Relaxed structures: InCu3O2

Films of InCu3O2 with (100) faces were cut to different thicknesses. Each has the bulk's composition, and bare surfaces. Indices refer to the conventional cell of the ordered crystal (P2). The in-plane lattice was held at the bulk's, and all atoms relaxed.

The (100) surface of InCu3O2 (P2), 4.6 Å film, relaxed in PBE (GPAW):
12
Lattice="4.3841 0 0 0 9.6459 0 0 0 17.08" pbc="T T F"
In 0.691 4.208 7.039
O 0.123 7.584 7.039
Cu 3.478 9.067 7.551
Cu 3.238 6.47 7.767
Cu 1.282 8.496 8.221
O 2.277 0.466 8.54
O 2.018 5.289 8.54
Cu 1.282 2.082 8.859
Cu 3.238 4.108 9.313
Cu 3.478 1.511 9.529
O 0.123 2.994 10.041
In 0.691 6.369 10.042

The (100) surface of InCu3O2 (P2), 9.1 Å film, relaxed in PBE (GPAW) (doubtful):
24
Lattice="4.3841 0 0 0 9.6459 0 0 0 21.6368" pbc="T T F"
In 1.422 3.229 7.032
Cu 3.646 1.961 7.814
O 0.242 7.568 7.827
Cu 3.215 6.405 7.963
Cu 0.975 9.213 8.213
O 1.998 5.024 8.263
O 2.183 0.905 8.722
Cu 3.153 4.037 9.412
In 0.971 6.633 9.662
Cu 1.006 1.984 9.759
Cu 3.229 9.505 9.91
O 4.266 3.2 10.678
O 4.266 8.31 10.959
Cu 3.229 2.005 11.727
Cu 1.006 9.526 11.877
In 0.971 4.877 11.975
Cu 3.153 7.473 12.225
O 2.183 0.959 12.914
Cu 0.975 2.297 13.424
O 1.998 6.486 13.374
Cu 3.215 5.105 13.674
O 0.242 3.942 13.81
Cu 3.646 9.549 13.823
In 1.422 8.281 14.605

The (100) surface of InCu3O2 (P2), 13.7 Å film, relaxed in PBE (GPAW) (doubtful):
36
Lattice="4.3841 0 0 0 9.6459 0 0 0 26.1935" pbc="T T F"
In 1.321 3.181 7.014
Cu 3.6 1.861 7.807
Cu 3.211 6.389 7.834
O 0.196 7.602 7.758
O 2.033 4.962 8.056
Cu 0.893 9.255 8.146
O 2.113 0.918 8.722
Cu 3.128 4.026 9.291
In 0.976 6.649 9.584
Cu 0.92 1.989 9.753
Cu 3.262 0.036 9.954
O 4.164 3.215 10.617
O 0.106 8.631 10.914
Cu 3.034 2.292 11.794
Cu 1.04 0.173 12.013
In 1.249 4.706 11.968
Cu 3.668 7.46 12.112
O 1.996 1.398 13.097
O 2.707 6.221 13.097
Cu 3.668 4.982 14.082
Cu 1.04 2.623 14.18
In 1.249 7.736 14.226
Cu 3.034 0.504 14.4
O 0.106 3.811 15.279
O 4.164 9.227 15.576
Cu 3.262 2.76 16.24
Cu 0.92 0.807 16.44
In 0.976 5.793 16.61
Cu 3.128 8.416 16.903
O 2.113 1.878 17.472
Cu 0.893 3.187 18.047
O 2.033 7.48 18.137
Cu 3.6 0.935 18.387
O 0.196 4.84 18.436
Cu 3.211 6.053 18.36
In 1.321 9.261 19.18
